Tetragonal Cu2AuInTiSe4 from first principles

This crystal was built from Ag3InTiSe4 (P-43m) by replacing 66.7% of the Ag by Cu in an ordered pattern, then replacing Ag by Au.

How was it computed?
VASP relaxed the cell in HSE06, with PBE PAW potentials (Ti_sv, Cu, Se, In_d, Au), a 520 eV cutoff, Gaussian smearing of 0.02 eV, 25% exact exchange screened at 0.2 1/Å, and energies, forces and stresses corrected to twice the k-points along each axis by r2SCAN's change. That geometry also served for PBEsol+SOC (GPAW). A copy was also relaxed with r2SCAN (VASP).

Computing times, on virtual CPUs of a shared Intel Xeon server
Method | k-points | One run
HSE06 (VASP) | 3×3×3 | not given
r2SCAN (VASP) | 4×4×4 | not given
PBEsol+SOC (GPAW) | 4×4×4 | 2.3 min on 2 CPUs
TPSS (VASP) | 4×4×4 | not given
DSH (VASP) | 2×2×2 | not given
One run is the wall time to compute the 9-atom cell from scratch, at fixed geometry with those k-points, plus any analysis of its bands, orbitals and charges, which differs between methods. One run of DSH (VASP) leaves out the run for its permittivity. Semilocal runs correct the energies, forces and stresses of HSE06 (VASP) for a coarse k-mesh, and a single run's time leaves them out.

A machine-learned potential finds that this structure, once disturbed, distorts and gains at least 46 meV per atom. The HSE06 k-mesh is coarse, which can put its gap about 0.05 eV off.

Where are the atoms?
The crystal is tetragonal (P-42m). Its primitive cell in extended XYZ format, in Å:
9
Lattice="6.0595 0 0 0 6.0595 0 0 0 6.2758" pbc="T T T"
Ti 3.03 3.03 3.138
Se 1.625 1.625 1.826
Se 1.625 4.435 4.449
Se 4.435 4.435 1.826
Se 4.435 1.625 4.449
Cu 0 3.03 3.138
Cu 3.03 0 3.138
Au 3.03 3.03 0
In 0 0 0

What does the calculation predict?
Band gap (eV): HSE06 gives 1.94, r2SCAN gives 1.21, PBEsol+SOC gives 1.01
Formation energy (eV/atom): HSE06 gives −0.561, r2SCAN gives −0.501
Volume per atom (Å³): HSE06 gives 25.60, r2SCAN gives 24.98
Harmonic-mean electron mass (m_e): HSE06 gives 0.944, r2SCAN gives 0.789

In HSE06 the gap is indirect.

What is known of its stability?
At 0 K, the machine-learned potential PET-OMat-S finds almost no stiffness against one strain.